Relaxed structures: CuAsSe4

The crystal structure of CuAsSe4 was changed from C2/m to I-4, I41md or C2/c. The composition was held, and the atoms and the lattice relaxed within each structure's symmetry.

CuAsSe4 (C2/m), unstable to distortion according to a learned potential, relaxed in PBEsol (Quantum ESPRESSO):
{"group": "C2/m", "cell": {"a": 11.525, "b": 3.752, "c": 6.435, "beta": 123.69}, "sites": [["As", "2d", 0, 0.5, 0.5], ["Cu", "2a", 0, 0, 0], ["Se", "4i", 0.1436, 0.5, 0.2963], ["Se", "4i", 0.1491, 0, 0.8303]]}

CuAsSe4 (I41md), unstable to distortion according to a learned potential, relaxed in r2SCAN (VASP):
{"group": "I4_1md", "cell": {"a": 8.679, "c": 7.247}, "sites": [["As", "4a", 0, 0, 0.2338], ["Cu", "4a", 0, 0, 0.7448], ["Se", "8b", 0, 0.1875, 0.9827], ["Se", "8b", 0, 0.1916, 0.5023]]}

CuAsSe4 (C2/c), unstable to distortion according to a learned potential, relaxed in r2SCAN (VASP):
{"group": "C2/c", "cell": {"a": 9.403, "b": 7.763, "c": 8.719, "beta": 99.31}, "sites": [["As", "4e", 0, 0.0732, 0.25], ["Cu", "4c", 0.25, 0.25, 0], ["Se", "8f", 0.0094, 0.2656, 0.0382], ["Se", "8f", 0.2446, 0.0431, 0.8105]]}
